Relaxed structures: SnSb

Biaxial strain was applied to SnSb in the (001) plane. Positive strain is tensile. The atoms and the rest of the lattice relaxed, so that the only stress is the imposed one.

SnSb (Fm-3m), +0.8% biaxial strain in the (001) plane, relaxed in PBEsol (VASP):
{"group": "I4/mmm", "cell": {"a": 4.341, "c": 6.079}, "sites": [["Sb", "2a", 0, 0, 0], ["Sn", "2b", 0, 0, 0.5]]}

SnSb (Fm-3m), +1.6% biaxial strain in the (001) plane, relaxed in PBEsol (VASP):
{"group": "I4/mmm", "cell": {"a": 4.375, "c": 6.067}, "sites": [["Sb", "2a", 0, 0, 0], ["Sn", "2b", 0, 0, 0.5]]}

SnSb (Fm-3m), +2.4% biaxial strain in the (001) plane, relaxed in PBEsol (VASP):
{"group": "I4/mmm", "cell": {"a": 4.409, "c": 6.056}, "sites": [["Sb", "2a", 0, 0, 0], ["Sn", "2b", 0, 0, 0.5]]}

SnSb (Fm-3m), +2.4% biaxial strain in the (001) plane, other dimensions held, relaxed in PBEsol (VASP):
{"group": "I4/mmm", "cell": {"a": 4.409, "c": 6.09}, "sites": [["Sb", "2a", 0, 0, 0], ["Sn", "2b", 0, 0, 0.5]]}
